Relaxed structures: Ge4Si5C3

Hydrostatic pressure was applied to Ge4Si5C3. The atoms and the lattice relaxed at each pressure.

Ge4Si5C3 (Cm), relaxed in r2SCAN (VASP) (doubtful):
{"group": "Cm", "cell": {"a": 21.796, "b": 3.846, "c": 5.576, "beta": 98.58}, "sites": [["C", "2a", 0.1751, 0.5, 0.1909], ["C", "2a", 0.2246, 0.5, 0.3301], ["C", "2a", 0.2967, 0, 0.0806], ["Ge", "2a", 0.0127, 0.5, 0.0929], ["Ge", "2a", 0.0394, 0, 0.4258], ["Ge", "2a", 0.3736, 0, 0.2538], ["Ge", "2a", 0.4765, 0.5, 0.7826], ["Si", "2a", 0.1121, 0.5, 0.9464], ["Si", "2a", 0.1337, 0, 0.7305], ["Si", "2a", 0.2466, 0, 0.7948], ["Si", "2a", 0.2789, 0.5, 0.6051], ["Si", "2a", 0.3802, 0.5, 0.5165]]}

Ge4Si5C3 (Cm), relaxed in PBEsol (Quantum ESPRESSO):
{"group": "Cm", "cell": {"a": 21.417, "b": 3.818, "c": 5.493, "beta": 97.03}, "sites": [["C", "2a", 0.2028, 0.5, 0.9091], ["C", "2a", 0.275, 0, 0.6779], ["C", "2a", 0.3264, 0, 0.8112], ["Ge", "2a", 0.0234, 0, 0.2149], ["Ge", "2a", 0.1214, 0.5, 0.76], ["Ge", "2a", 0.4593, 0.5, 0.5721], ["Ge", "2a", 0.4939, 0, 0.8953], ["Si", "2a", 0.1176, 0, 0.49], ["Si", "2a", 0.2206, 0, 0.4006], ["Si", "2a", 0.2523, 0.5, 0.1988], ["Si", "2a", 0.3661, 0.5, 0.2698], ["Si", "2a", 0.3912, 0, 0.0504]]}

Ge4Si5C3 (Cm), relaxed in OFR2 (VASP):
{"group": "Cm", "cell": {"a": 21.596, "b": 3.827, "c": 5.471, "beta": 97.51}, "sites": [["C", "2a", 0.1749, 0.5, 0.1923], ["C", "2a", 0.2276, 0.5, 0.3178], ["C", "2a", 0.2943, 0, 0.095], ["Ge", "2a", 0.0093, 0.5, 0.0993], ["Ge", "2a", 0.0398, 0, 0.4266], ["Ge", "2a", 0.3759, 0, 0.2428], ["Ge", "2a", 0.4762, 0.5, 0.7847], ["Si", "2a", 0.1106, 0.5, 0.949], ["Si", "2a", 0.1337, 0, 0.7287], ["Si", "2a", 0.2464, 0, 0.7965], ["Si", "2a", 0.2797, 0.5, 0.6042], ["Si", "2a", 0.3816, 0.5, 0.513]]}

Ge4Si5C3 (Cm), at 4 GPa, relaxed in r2SCAN (VASP) (doubtful):
{"group": "Cm", "cell": {"a": 21.214, "b": 3.764, "c": 5.38, "beta": 96.45}, "sites": [["C", "2a", 0.2026, 0.5, 0.9073], ["C", "2a", 0.2751, 0, 0.6783], ["C", "2a", 0.3275, 0, 0.8035], ["Ge", "2a", 0.0247, 0, 0.2155], ["Ge", "2a", 0.1203, 0.5, 0.7649], ["Ge", "2a", 0.4589, 0.5, 0.5719], ["Ge", "2a", 0.4941, 0, 0.8968], ["Si", "2a", 0.1175, 0, 0.4918], ["Si", "2a", 0.2202, 0, 0.4007], ["Si", "2a", 0.2524, 0.5, 0.1984], ["Si", "2a", 0.3658, 0.5, 0.272], ["Si", "2a", 0.391, 0, 0.049]]}

Ge4Si5C3 (Cm), at 4 GPa, relaxed in PBEsol (Quantum ESPRESSO) (doubtful: this method may have relaxed the cell to another structure than the given one):
{"group": "Cm", "cell": {"a": 21.052, "b": 3.646, "c": 5.252, "beta": 95.58}, "sites": [["C", "2a", 0.1805, 0.5, 0.1888], ["C", "2a", 0.2416, 0.5, 0.2613], ["C", "2a", 0.2788, 0, 0.1367], ["Ge", "2a", 0.001, 0.5, 0.1129], ["Ge", "2a", 0.0435, 0, 0.428], ["Ge", "2a", 0.3712, 0, 0.2234], ["Ge", "2a", 0.4775, 0.5, 0.7872], ["Si", "2a", 0.1091, 0.5, 0.98], ["Si", "2a", 0.135, 0, 0.7283], ["Si", "2a", 0.2457, 0, 0.7981], ["Si", "2a", 0.2808, 0.5, 0.593], ["Si", "2a", 0.3854, 0.5, 0.5124]]}

Ge4Si5C3 (Cm), at 4 GPa, relaxed in OFR2 (VASP) (doubtful: this method may have relaxed the cell to another structure than the given one):
{"group": "Cm", "cell": {"a": 21.348, "b": 3.69, "c": 5.182, "beta": 95.99}, "sites": [["C", "2a", 0.1802, 0.5, 0.1998], ["C", "2a", 0.241, 0.5, 0.2658], ["C", "2a", 0.2776, 0, 0.1342], ["Ge", "2a", 0.0099, 0.5, 0.1123], ["Ge", "2a", 0.0397, 0, 0.437], ["Ge", "2a", 0.3685, 0, 0.2222], ["Ge", "2a", 0.4742, 0.5, 0.799], ["Si", "2a", 0.1126, 0.5, 0.9673], ["Si", "2a", 0.1352, 0, 0.7164], ["Si", "2a", 0.2448, 0, 0.7899], ["Si", "2a", 0.2819, 0.5, 0.5986], ["Si", "2a", 0.3844, 0.5, 0.5075]]}
